Relaxed structures: Pb3SSe2

In Pb3SSe2, every Pb atom was replaced by Zn, Ge, Cd or Sn. Each began in the structure of Pb3SSe2, and the atoms and the lattice relaxed within its symmetry.

Zn3SSe2 (Immm), unstable to distortion according to a learned potential, relaxed in r2SCAN (VASP):
{"group": "Immm", "cell": {"a": 3.688, "b": 5.246, "c": 11.139}, "sites": [["S", "2d", 0, 0.5, 0], ["Se", "4j", 0, 0.5, 0.3333], ["Zn", "2a", 0, 0, 0], ["Zn", "4i", 0, 0, 0.3445]]}

Zn3SSe2 (Immm), unstable to distortion according to a learned potential, relaxed in PBEsol (VASP):
{"group": "Immm", "cell": {"a": 3.651, "b": 5.206, "c": 11.063}, "sites": [["S", "2d", 0, 0.5, 0], ["Se", "4j", 0, 0.5, 0.3327], ["Zn", "2a", 0, 0, 0], ["Zn", "4i", 0, 0, 0.3449]]}

Ge3SSe2 (Immm), unstable to distortion according to a learned potential, relaxed in r2SCAN (VASP):
{"group": "Immm", "cell": {"a": 3.918, "b": 5.55, "c": 11.753}, "sites": [["Ge", "2a", 0, 0, 0], ["Ge", "4i", 0, 0, 0.3399], ["S", "2d", 0, 0.5, 0], ["Se", "4j", 0, 0.5, 0.3316]]}

Cd3SSe2 (Immm), relaxed in r2SCAN (VASP):
{"group": "Immm", "cell": {"a": 3.969, "b": 5.624, "c": 11.925}, "sites": [["Cd", "2a", 0, 0, 0], ["Cd", "4i", 0, 0, 0.3413], ["S", "2d", 0, 0.5, 0], ["Se", "4j", 0, 0.5, 0.3327]]}

Cd3SSe2 (Immm), relaxed in PBEsol (VASP):
{"group": "Immm", "cell": {"a": 3.921, "b": 5.575, "c": 11.822}, "sites": [["Cd", "2a", 0, 0, 0], ["Cd", "4i", 0, 0, 0.3419], ["S", "2d", 0, 0.5, 0], ["Se", "4j", 0, 0.5, 0.3323]]}

Sn3SSe2 (Immm), relaxed in r2SCAN (VASP):
{"group": "Immm", "cell": {"a": 4.208, "b": 5.959, "c": 12.616}, "sites": [["S", "2d", 0, 0.5, 0], ["Se", "4j", 0, 0.5, 0.3314], ["Sn", "2a", 0, 0, 0], ["Sn", "4i", 0, 0, 0.3397]]}

Sn3SSe2 (Immm), held on the lattice of Pb3SSe2, relaxed in r2SCAN (VASP):
{"group": "Immm", "cell": {"a": 4.317, "b": 6.116, "c": 12.965}, "sites": [["S", "2d", 0, 0.5, 0], ["Se", "4j", 0, 0.5, 0.3321], ["Sn", "2a", 0, 0, 0], ["Sn", "4i", 0, 0, 0.3396]]}
